Trigonal ZrMoMn2Ru4 from first principles

The starting structure is that of NbMnRu2 (Fm-3m), with Nb replaced by equal parts of Zr and Mo in one ordered arrangement.

Method
The geometry is from PBEsol (GPAW, 550 eV cutoff) under symmetry constraints. Single-point runs followed with r2SCAN (VASP). Values from the machine-learned potential PET-OMat-S follow a separate relaxation.

Computing times, on virtual CPUs of a shared server
Method | k-points | One run
PBEsol (GPAW) | 9×9×9 | 7.6 min on 8 CPUs
r2SCAN (VASP) | 9×9×9 | not given
PET-OMat-S | n/a | under 1 s on 1 CPU
One run is the wall time to compute the 8-atom cell from scratch, at fixed geometry with those k-points, plus any analysis of its bands, orbitals and charges, which differs between methods.

The density of states is a broadened average over interpolated bands, and can be 20% or more from the value at the Fermi level itself. The formation energy's elemental references include antiferromagnetic fcc Mn. The spins were started parallel, and another order may lie lower. The k-mesh alone can make changes of about 3% in the density of states, so its trend here is hardly resolved.

Structure
data_ZrMoMn2Ru4
_symmetry_space_group_name_H-M 'R-3m'
_symmetry_Int_Tables_number 166
_cell_length_a 4.332
_cell_length_b 4.332
_cell_length_c 21.306
_cell_angle_alpha 90
_cell_angle_beta 90
_cell_angle_gamma 120
loop_
_atom_site_label
_atom_site_fract_x
_atom_site_fract_y
_atom_site_fract_z
Mn1 0 0 0.2503
Zr1 0 0 0.5
Mo1 0 0 0
Ru1 0 0 0.3719
Ru2 0 0 0.1214

Properties
Property | PBEsol | PET-OMat-S | r2SCAN
Formation energy (eV/atom) | −0.027 | −0.099 | n/a
Spin moment per atom (μB) | 0.99 | n/a | 1.04
Volume per atom (Å³) | 14.43 | 15.03 | n/a
Bulk modulus (GPa) | n/a | 209 | n/a
Density of states at E_F (states/eV per atom) | 0.73 | n/a | 0.62

It has no band gap in PBEsol, and the states at the Fermi level are mainly Ru d and Mn d.

Stability
At 0 K, PET-OMat-S finds no imaginary vibration in a supercell of 32 atoms.